Tetragonal HfSnTiN3 from first principles

HfSnTiN3 was built from HfZrTiN3 (I4mm; itself made from TiN by substitution) by replacing Zr by Sn.

Structure relaxed by r2SCAN in our DFT code. Relaxed separately: PBEsol (our DFT code).

Computing times, on virtual CPUs of a shared Intel Xeon (Granite Rapids) server
Method | k-points | One run
r2SCAN (our DFT code) | 12×12×12 | 3.8 min on 1 CPU
r2SCAN (VASP) | 12×12×12 | not given
PBEsol (our DFT code) | 12×12×12 | 87 s on 1 CPU
r2SCAN+SOC (our DFT code) | 12×12×12 | 12 min on 1 CPU
One run is the wall time to compute the 6-atom cell from scratch, at fixed geometry with those k-points, plus any analysis of its bands, orbitals and charges, which differs between methods.

The plasma energy is the unscreened one, from the bands' slopes on the Fermi surface, which was sampled on a fine grid of its own, and not on the k-mesh. It is not the plasmon's energy, which is shifted by transitions between bands. Among metals that have been measured, Drude fits to optical data mostly come within 10% of such values for simple and noble metals. They are up to about 40% lower for transition metals and their compounds, and lower still for strongly correlated ones. The mean over directions is a root mean square, and can be far from the value in any one direction: here the values in the basal plane and along c differ by a factor of up to 3.2. Spin-orbit coupling can matter with Hf: in tests on metals with 5d elements, it lowered the plasma energy by 5% typically and 17% at most. The product ρλ of resistivity and mean free path follows from the Fermi surface alone, which was sampled on a fine grid of its own, and not on the k-mesh. It assumes one mean free path λ for all electrons, and gives neither ρ nor λ by itself. The smaller it is, the less resistivity a thin film's or wire's surfaces add. As a guide to real films it is rough: among metals that have been measured, fits to resistivity against thickness match it for some, and are larger for most, at times tenfold. The mean over directions is a harmonic one, and can be far from the value in any one direction: here the values in the basal plane and along c differ more than tenfold. Spin-orbit coupling can matter with Hf: in tests on W and Pt, it raised ρλ by 10 to 25%.

Method | Formation energy (eV/atom) | Volume per atom (Å³) | Drude plasma energy (mean over directions), in eV | Resistivity times mean free path, ρλ (mean over directions), in 10⁻¹⁶ Ω m²
r2SCAN | −0.898 | 11.71 | 5.89 | 10.02
PBEsol | −0.925 | 11.58 | 6.12 | 9.47

It has no band gap in r2SCAN.

At 0 K, PBEsol finds an imaginary vibration in a supercell of 162 atoms, which may only come from too few k-points.

The crystal is tetragonal (I4mm). Its primitive cell in JSON:
{"lattice_angstrom": [[0.0, -3.1509, 0.0], [-3.1509, 0.0, 0.0], [1.5755, -1.5755, -7.0743]], "species": ["N", "N", "N", "Ti", "Sn", "Hf"], "fractional": [[0.8323, 0.1677, 0.3354], [0.1649, 0.8351, 0.6702], [0.4981, 0.5019, 0.0037], [0.0105, 0.9895, 0.9789], [0.3404, 0.6596, 0.3191], [0.6537, 0.3463, 0.6925]]}